Relaxed structures: Zn4S3Se

One point defect at a time was put into Zn4S3Se: Zn vacancy (site 2 of 4); Zn vacancy (site 4 of 4); S-on-Se antisite. The perfect cell has 32 atoms. Its lattice was held, and the atoms relaxed.

Zn4S3Se (P3m1), relaxed in PBE (Quantum ESPRESSO):
{"group": "P3m1", "cell": {"a": 3.894, "c": 12.755}, "sites": [["S", "1a", 0, 0, 0.3072], ["S", "1a", 0, 0, 0.8177], ["S", "1c", "2/3", "1/3", 0.0621], ["Se", "1b", "1/3", "2/3", 0.5637], ["Zn", "1a", 0, 0, 0.0026], ["Zn", "1a", 0, 0, 0.4911], ["Zn", "1b", "1/3", "2/3", 0.7582], ["Zn", "1c", "2/3", "1/3", 0.2473]]}

A neutral Zn vacancy (site 2 of 4) in Zn4S3Se (P3m1), 32-atom cell, spin-polarized, relaxed in PBE (Quantum ESPRESSO):
{"group": "P3m1", "cell": {"a": 7.787, "c": 12.755}, "sites": [["S", "1b", "1/3", "2/3", 0.1844], ["S", "1b", "1/3", "2/3", 0.6927], ["S", "1c", "2/3", "1/3", 0.9369], ["S", "3d", 0.1665, 0.3329, 0.9393], ["S", "3d", 0.3312, 0.1656, 0.184], ["S", "3d", 0.3323, 0.1662, 0.6927], ["Se", "1a", 0, 0, 0.4195], ["Se", "3d", 0.501, 0.002, 0.4352], ["Zn", "1b", "1/3", "2/3", 0.5087], ["Zn", "1b", "1/3", "2/3", 0.9995], ["Zn", "1c", "2/3", "1/3", 0.7529], ["Zn", "3d", 0.1668, 0.3335, 0.7552], ["Zn", "3d", 0.319, 0.1595, 0.5095], ["Zn", "3d", 0.3349, 0.1674, 0.0028], ["Zn", "3d", 0.5039, 0.0078, 0.2359]]}

A neutral Zn vacancy (site 4 of 4) in Zn4S3Se (P3m1), 32-atom cell, spin-polarized, relaxed in PBE (Quantum ESPRESSO):
{"group": "P3m1", "cell": {"a": 7.787, "c": 12.755}, "sites": [["S", "1a", 0, 0, 0.1773], ["S", "1a", 0, 0, 0.6947], ["S", "1b", "1/3", "2/3", 0.9398], ["S", "3d", 0.0001, 0.5001, 0.6933], ["S", "3d", 0.0011, 0.5006, 0.1821], ["S", "3d", 0.3338, 0.1669, 0.9393], ["Se", "1c", "2/3", "1/3", 0.4353], ["Se", "3d", 0.1663, 0.3327, 0.4351], ["Zn", "1a", 0, 0, 0.5125], ["Zn", "1b", "1/3", "2/3", 0.7558], ["Zn", "1c", "2/3", "1/3", 0.237], ["Zn", "3d", 0.0006, 0.5003, 0.5109], ["Zn", "3d", 0.162, 0.324, 0.2358], ["Zn", "3d", 0.3344, 0.1672, 0.7586], ["Zn", "3d", 0.5032, 0.0064, 0.9949]]}

A neutral S-on-Se antisite in Zn4S3Se (P3m1), 32-atom cell, relaxed in PBE (Quantum ESPRESSO):
{"group": "P3m1", "cell": {"a": 7.787, "c": 12.755}, "sites": [["S", "1a", 0, 0, 0.4372], ["S", "1b", "1/3", "2/3", 0.182], ["S", "1b", "1/3", "2/3", 0.6931], ["S", "1c", "2/3", "1/3", 0.9374], ["S", "3d", 0.1665, 0.333, 0.9379], ["S", "3d", 0.3315, 0.1657, 0.1841], ["S", "3d", 0.332, 0.166, 0.6908], ["Se", "3d", 0.5002, 0.0004, 0.4365], ["Zn", "1a", 0, 0, 0.2493], ["Zn", "1b", "1/3", "2/3", 0.5089], ["Zn", "1b", "1/3", "2/3", 0.997], ["Zn", "1c", "2/3", "1/3", 0.7505], ["Zn", "3d", 0.0003, 0.5002, 0.2421], ["Zn", "3d", 0.1664, 0.3327, 0.7525], ["Zn", "3d", 0.3236, 0.1618, 0.5059], ["Zn", "3d", 0.333, 0.1665, 0.9984]]}
